Computed properties of CuInSeS (C2)

This crystal was built from CuInSe2 (I-42d) by replacing 50% of the Se by S in an ordered pattern, then rearranging the Cu and In atoms into a pattern of space group P1.

How was it computed?
We optimised the atoms and lattice with plane-wave r2SCAN in our DFT code, keeping the symmetry. We then ran the hybrid HISS (our DFT code) on the result. For comparison we relaxed it with PBEsol (our DFT code).

Computing times, on virtual CPUs of a shared AMD EPYC server
Method | k-points | One run
r2SCAN (our DFT code) | 4×4×3 | 2.2 min on 1 CPU
r2SCAN (VASP) | 4×4×3 | not given
PBEsol (our DFT code) | 4×4×3 | 2 min on 1 CPU
mBEEF (VASP) | 4×4×3 | not given
r2SCAN+SOC (our DFT code) | 4×4×3 | 4.6 min on 6 CPUs
HISS (our DFT code) | 2×2×2 | 91 s on 2 CPUs
HSE06 (our DFT code) | 2×2×2 | 87 s on 2 CPUs
One run is the wall time to compute the 16-atom cell from scratch, at fixed geometry with those k-points, plus any analysis of its bands, orbitals and charges, which differs between methods.

The formation energy's elemental references include the S8 molecule. HISS is a doubly range-separated hybrid on PBE, with exact exchange only at middle range.

Where are the atoms?
The crystal is monoclinic (C2). Its primitive cell in POSCAR format:
CuInSeS
1.0
-2.8537 -2.8487 -5.6546
-2.8537 -2.8487 5.6546
-5.6979 5.6878 0
Cu In S Se
4 4 4 4
Direct
0.4727 0.9906 0.2201
0.0315 0.0235 0.9854
0.5094 0.0273 0.7799
0.4765 0.4685 0.0146
0.0052 0.4853 0.7666
0.4801 0.4923 0.4941
0.0147 0.4948 0.2334
0.0077 0.0199 0.5059
0.3722 0.1278 0
0.8769 0.6231 0.5
0.3925 0.642 0.2332
0.858 0.1075 0.7668
0.3973 0.6477 0.7681
0.8523 0.1027 0.2319
0.8538 0.6462 0
0.3993 0.1007 0.5

What is known of its stability?
At 0 K, PBEsol finds no imaginary vibration at the zone centre. In r2SCAN another ordering, of space group Cc, lies 68 meV/atom lower.

What does the calculation predict?
Property | r2SCAN | HISS | PBEsol
Band gap (eV) | 0.00 | 0.35 | 0.00
Formation energy (eV/atom) | −0.538 | n/a | −0.400
Volume per atom (Å³) | 22.95 | n/a | 22.40
Bulk modulus (GPa) | n/a | n/a | 65

It has no band gap in r2SCAN.

What has been measured?
A sample of this composition has been made, with a cell that fits I-42d (Valencia-Gálvez et al., 2016).